Relaxed structures: Sc3In2Ga2N7

In Sc3In2Ga2N7, every In atom was replaced by Al or Y. Each began in the structure of Sc3In2Ga2N7, and the atoms and the lattice relaxed within its symmetry.

Sc3In2Ga2N7 (R3m), relaxed in PBEsol (VASP):
{"group": "R3m", "cell": {"a": 3.176, "c": 53.29}, "sites": [["Ga", "3a", 0, 0, 0.5741], ["Ga", "3a", 0, 0, 0.9987], ["In", "3a", 0, 0, 0.4271], ["In", "3a", 0, 0, 0.8591], ["N", "3a", 0, 0, 0.0679], ["N", "3a", 0, 0, 0.2189], ["N", "3a", 0, 0, 0.3542], ["N", "3a", 0, 0, 0.5], ["N", "3a", 0, 0, 0.6434], ["N", "3a", 0, 0, 0.7864], ["N", "3a", 0, 0, 0.9294], ["Sc", "3a", 0, 0, 0.1431], ["Sc", "3a", 0, 0, 0.2864], ["Sc", "3a", 0, 0, 0.7111]]}

Sc3Al2Ga2N7 (R3m), relaxed in PBEsol (VASP):
{"group": "R3m", "cell": {"a": 3.05, "c": 51.461}, "sites": [["Al", "3a", 0, 0, 0.1426], ["Al", "3a", 0, 0, 0.5708], ["Ga", "3a", 0, 0, 0.4298], ["Ga", "3a", 0, 0, 0.9999], ["N", "3a", 0, 0, 0.0735], ["N", "3a", 0, 0, 0.2156], ["N", "3a", 0, 0, 0.3565], ["N", "3a", 0, 0, 0.4978], ["N", "3a", 0, 0, 0.6435], ["N", "3a", 0, 0, 0.7872], ["N", "3a", 0, 0, 0.9262], ["Sc", "3a", 0, 0, 0.285], ["Sc", "3a", 0, 0, 0.7149], ["Sc", "3a", 0, 0, 0.8567]]}

Sc3Al2Ga2N7 (R3m), relaxed in r2SCAN (VASP):
{"group": "R3m", "cell": {"a": 3.057, "c": 51.714}, "sites": [["Al", "3a", 0, 0, 0.4292], ["Al", "3a", 0, 0, 0.8575], ["Ga", "3a", 0, 0, 0], ["Ga", "3a", 0, 0, 0.57], ["N", "3a", 0, 0, 0.0741], ["N", "3a", 0, 0, 0.2127], ["N", "3a", 0, 0, 0.3563], ["N", "3a", 0, 0, 0.5024], ["N", "3a", 0, 0, 0.6436], ["N", "3a", 0, 0, 0.7843], ["N", "3a", 0, 0, 0.9262], ["Sc", "3a", 0, 0, 0.1434], ["Sc", "3a", 0, 0, 0.285], ["Sc", "3a", 0, 0, 0.715]]}

Sc3Y2Ga2N7 (R3m), relaxed in PBEsol (VASP):
{"group": "R3m", "cell": {"a": 3.22, "c": 54.007}, "sites": [["Ga", "3a", 0, 0, 0.0021], ["Ga", "3a", 0, 0, 0.4251], ["N", "3a", 0, 0, 0.0698], ["N", "3a", 0, 0, 0.2133], ["N", "3a", 0, 0, 0.357], ["N", "3a", 0, 0, 0.4991], ["N", "3a", 0, 0, 0.647], ["N", "3a", 0, 0, 0.7796], ["N", "3a", 0, 0, 0.9335], ["Sc", "3a", 0, 0, 0.2909], ["Sc", "3a", 0, 0, 0.7136], ["Sc", "3a", 0, 0, 0.8564], ["Y", "3a", 0, 0, 0.1391], ["Y", "3a", 0, 0, 0.5736]]}

Sc3Y2Ga2N7 (R3m), held on the lattice of Sc3In2Ga2N7, relaxed in HSE06 (VASP):
{"group": "R3m", "cell": {"a": 3.175, "c": 53.476}, "sites": [["Ga", "3a", 0, 0, 0.0022], ["Ga", "3a", 0, 0, 0.425], ["N", "3a", 0, 0, 0.07], ["N", "3a", 0, 0, 0.2133], ["N", "3a", 0, 0, 0.3569], ["N", "3a", 0, 0, 0.499], ["N", "3a", 0, 0, 0.6473], ["N", "3a", 0, 0, 0.7794], ["N", "3a", 0, 0, 0.9336], ["Sc", "3a", 0, 0, 0.291], ["Sc", "3a", 0, 0, 0.7136], ["Sc", "3a", 0, 0, 0.8563], ["Y", "3a", 0, 0, 0.1389], ["Y", "3a", 0, 0, 0.5736]]}

Sc3Y2Ga2N7 (R3m), held on the lattice of Sc3In2Ga2N7, relaxed in PBEsol (VASP):
{"group": "R3m", "cell": {"a": 3.176, "c": 53.29}, "sites": [["Ga", "3a", 0, 0, 0.5751], ["Ga", "3a", 0, 0, 0.9978], ["N", "3a", 0, 0, 0.0663], ["N", "3a", 0, 0, 0.2206], ["N", "3a", 0, 0, 0.3528], ["N", "3a", 0, 0, 0.5009], ["N", "3a", 0, 0, 0.6431], ["N", "3a", 0, 0, 0.7868], ["N", "3a", 0, 0, 0.9302], ["Sc", "3a", 0, 0, 0.1437], ["Sc", "3a", 0, 0, 0.2865], ["Sc", "3a", 0, 0, 0.709], ["Y", "3a", 0, 0, 0.4264], ["Y", "3a", 0, 0, 0.861]]}

Sc3Y2Ga2N7 (R3m), held on the lattice of Sc3In2Ga2N7, relaxed in r2SCAN (VASP):
{"group": "R3m", "cell": {"a": 3.187, "c": 53.628}, "sites": [["Ga", "3a", 0, 0, 0.5751], ["Ga", "3a", 0, 0, 0.9978], ["N", "3a", 0, 0, 0.0663], ["N", "3a", 0, 0, 0.2207], ["N", "3a", 0, 0, 0.3526], ["N", "3a", 0, 0, 0.5009], ["N", "3a", 0, 0, 0.6431], ["N", "3a", 0, 0, 0.7867], ["N", "3a", 0, 0, 0.93], ["Sc", "3a", 0, 0, 0.1437], ["Sc", "3a", 0, 0, 0.2865], ["Sc", "3a", 0, 0, 0.7089], ["Y", "3a", 0, 0, 0.4264], ["Y", "3a", 0, 0, 0.8611]]}
